Relaxed structures: In2Ga2SSe3

In In2Ga2SSe3, every In atom was replaced by Cu, Ag or Au. Each began in the structure of In2Ga2SSe3, and the atoms and the lattice relaxed within its symmetry.

In2Ga2SSe3 (P3m1), relaxed in PBE+D3(BJ) (GPAW):
{"group": "P3m1", "cell": {"a": 3.847, "c": 16.258}, "sites": [["Ga", "1a", 0, 0, 0.6683], ["Ga", "1c", "2/3", "1/3", 0.1613], ["In", "1a", 0, 0, 0.829], ["In", "1c", "2/3", "1/3", 0.3223], ["S", "1a", 0, 0, 0.1007], ["Se", "1a", 0, 0, 0.4075], ["Se", "1c", "2/3", "1/3", 0.597], ["Se", "1c", "2/3", "1/3", 0.914]]}

Ag2Ga2SSe3 (P3m1), held on the lattice of In2Ga2SSe3, relaxed in PBE+D3(BJ) (GPAW):
{"group": "P3m1", "cell": {"a": 3.847, "c": 16.255}, "sites": [["Ag", "1a", 0, 0, 0.8214], ["Ag", "1c", "2/3", "1/3", 0.3327], ["Ga", "1a", 0, 0, 0.6648], ["Ga", "1c", "2/3", "1/3", 0.1762], ["S", "1a", 0, 0, 0.1139], ["Se", "1a", 0, 0, 0.4051], ["Se", "1c", "2/3", "1/3", 0.5923], ["Se", "1c", "2/3", "1/3", 0.8935]]}
